Relaxed structures: NiAl

The outermost plane of Al on both faces of a (110) film of NiAl was replaced by Si, Cu or Pt. The film has 8 atoms in its cell. They relaxed, at the in-plane lattice that an earlier step gave it.

A (110) film of NiAl, about 8 Å thick, with Cu for the outermost Al, relaxed in PBEsol (VASP):
8
Lattice="2.8619 0 0 0 4.0473 0 0 0 19.2231" pbc="T T F"
Cu 1.431 0 6.642
Ni 0 2.024 6.732
Ni 0 0 8.648
Al 1.431 2.024 8.594
Al 1.431 0 10.629
Ni 0 2.024 10.576
Ni 0 0 12.491
Cu 1.431 2.024 12.581
